Relaxed structures: Ba2BiNbO6

In Ba2BiNbO6, every Bi atom was replaced by Sc, Ru or Sb. Each began in the structure of Ba2BiNbO6, and the atoms and the lattice relaxed within its symmetry.

Ba2BiNbO6 (Amm2), unstable to distortion according to a learned potential, relaxed in r2SCAN (VASP):
{"group": "Amm2", "cell": {"a": 8.287, "b": 6.341, "c": 6.442}, "sites": [["Ba", "4c", 0.2616, 0, 0.9666], ["Bi", "2b", 0.5, 0, 0.4963], ["Nb", "2a", 0, 0, 0.4557], ["O", "4c", 0.2152, 0, 0.5547], ["O", "4d", 0, 0.2281, 0.2749], ["O", "4e", 0.5, 0.2355, 0.7566]]}

Ba2BiNbO6 (Amm2), unstable to distortion according to a learned potential, relaxed in PBEsol (VASP):
{"group": "Amm2", "cell": {"a": 8.239, "b": 6.292, "c": 6.419}, "sites": [["Ba", "4c", 0.261, 0, 0.9614], ["Bi", "2b", 0.5, 0, 0.495], ["Nb", "2a", 0, 0, 0.4552], ["O", "4c", 0.2158, 0, 0.5553], ["O", "4d", 0, 0.2305, 0.2746], ["O", "4e", 0.5, 0.232, 0.7624]]}

Ba2ScNbO6 (Amm2), relaxed in r2SCAN (VASP):
{"group": "Amm2", "cell": {"a": 8.255, "b": 5.861, "c": 5.882}, "sites": [["Ba", "4c", 0.2703, 0, 0.9981], ["Nb", "2a", 0, 0, 0.4771], ["O", "4c", 0.2332, 0, 0.5188], ["O", "4d", 0, 0.2448, 0.2639], ["O", "4e", 0.5, 0.249, 0.2565], ["Sc", "2b", 0.5, 0, 0.5059]]}

Ba2RuNbO6 (P4/mmm), spin-polarized, relaxed in r2SCAN (VASP):
{"group": "P4/mmm", "cell": {"a": 4.074, "c": 8.073}, "sites": [["Ba", "2g", 0, 0, 0.2673], ["Nb", "1c", 0.5, 0.5, 0], ["O", "2e", 0, 0.5, 0.5], ["O", "2f", 0, 0.5, 0], ["O", "2h", 0.5, 0.5, 0.2425], ["Ru", "1d", 0.5, 0.5, 0.5]]}

Ba2SbNbO6 (Amm2), unstable to distortion according to a learned potential, relaxed in r2SCAN (VASP):
{"group": "Amm2", "cell": {"a": 8.389, "b": 5.993, "c": 6.008}, "sites": [["Ba", "4c", 0.2517, 0, 0.9971], ["Nb", "2a", 0, 0, 0.4862], ["O", "4c", 0.2291, 0, 0.5326], ["O", "4d", 0, 0.2388, 0.2578], ["O", "4e", 0.5, 0.2464, 0.746], ["Sb", "2b", 0.5, 0, 0.5049]]}

Ba2SbNbO6 (Amm2), unstable to distortion according to a learned potential, relaxed in PBEsol (VASP):
{"group": "Amm2", "cell": {"a": 8.344, "b": 5.952, "c": 5.972}, "sites": [["Ba", "4c", 0.2507, 0, 0.9952], ["Nb", "2a", 0, 0, 0.4867], ["O", "4c", 0.2296, 0, 0.534], ["O", "4d", 0, 0.24, 0.2557], ["O", "4e", 0.5, 0.2485, 0.7489], ["Sb", "2b", 0.5, 0, 0.5036]]}
